Tetragonal FeCo2Ga from first principles

This crystal was modelled from FeNi2Ga (P4/mmm) by replacing Ni by Co.

How was it computed?
PBEsol: plane-wave DFT (VASP), gave the structure
HSE06: hybrid DFT (our DFT code), at the PBEsol geometry

Computing times, on virtual CPUs of a shared AMD EPYC server
Method | k-points | One run
PBEsol (VASP) | 10×10×10 | not given
MS-PBEl (VASP) | 10×10×10 | not given
r2SCAN (our DFT code) | 10×10×10 | 38 s on 1 CPU
HSE06 (our DFT code) | 8×8×8 | 21 s on 8 CPUs
PBEsol+DMFT (w2dynamics) | 20×16×16 | not given
One run is the wall time to compute the 4-atom cell from scratch, at fixed geometry with those k-points, plus any analysis of its bands, orbitals and charges, which differs between methods. DMFT's k-points and times are for primitive cells, which can have fewer atoms, and one run covers its bands and all the iterations of its loop.

The cell's proportions changed by 35% as it relaxed. In a related crystal, the magnetocrystalline anisotropy (positive for an easy axis) still moved with levels on about a quarter more k-points along each axis than its usual fine mesh. The anisotropy is the energy with the spins across an axis, as a mean over such directions, less that with them along it. Here that axis is the crystal's main axis of symmetry. It is the spin-orbit part alone, with no dipolar or shape energy, for a perfectly ordered crystal at 0 K, from the magnetic force theorem on a finer k-mesh than the one listed (in the first method, 16×16×22). In tests on 17 metals, PBEsol gave the measured sign for 16, but came within a factor of two for only 10. HSE06 tends to make a metal's bands too wide and its moments too large, so a GGA is often nearer to measurement. Bulk FeCo2Ga was computed with parallel spins. At its relaxed geometry under PBEsol, one antiparallel start ends about 75 meV per magnetic atom higher, and no other order was tried.

Where are the atoms?
data_FeCo2Ga
_symmetry_space_group_name_H-M 'P4/mmm'
_symmetry_Int_Tables_number 123
_cell_length_a 3.943
_cell_length_b 3.943
_cell_length_c 2.885
_cell_angle_alpha 90
_cell_angle_beta 90
_cell_angle_gamma 90
loop_
_atom_site_label
_atom_site_fract_x
_atom_site_fract_y
_atom_site_fract_z
Fe1 0 0 0
Co1 0 0.5 0.5
Ga1 0.5 0.5 0

What does the calculation predict?
Method | Formation energy (eV/atom) | Spin moment per atom (μB) | Volume per atom (Å³) | Magnetocrystalline anisotropy (positive for an easy axis), in meV/atom
PBEsol | −0.196 | 1.21 | 11.22 | −0.058
HSE06 | n/a | 1.37 | n/a | n/a

It has no band gap in PBEsol, and the states at the Fermi level are mainly Co d and Fe d. It has none in HSE06 either. Dynamical mean-field theory (PBEsol+DMFT in w2dynamics; U = 7.3 eV and J = 0.88 eV on Co d; U = 6.6 eV and J = 0.82 eV on Fe d) describes the paramagnet at 600 K. Such results depend on U and J. The paramagnet is a bad metal, in which d electrons of Fe scatter too strongly to form quasiparticles, so it has no mass enhancement. It has unscreened d moments of up to 2.5 μB.

What has been measured?
A sample of this composition has been made, with a cell that fits Fm-3m (Balke et al., 2007).

What is known of its stability?
At 0 K, PBEsol finds no imaginary vibration at the zone centre.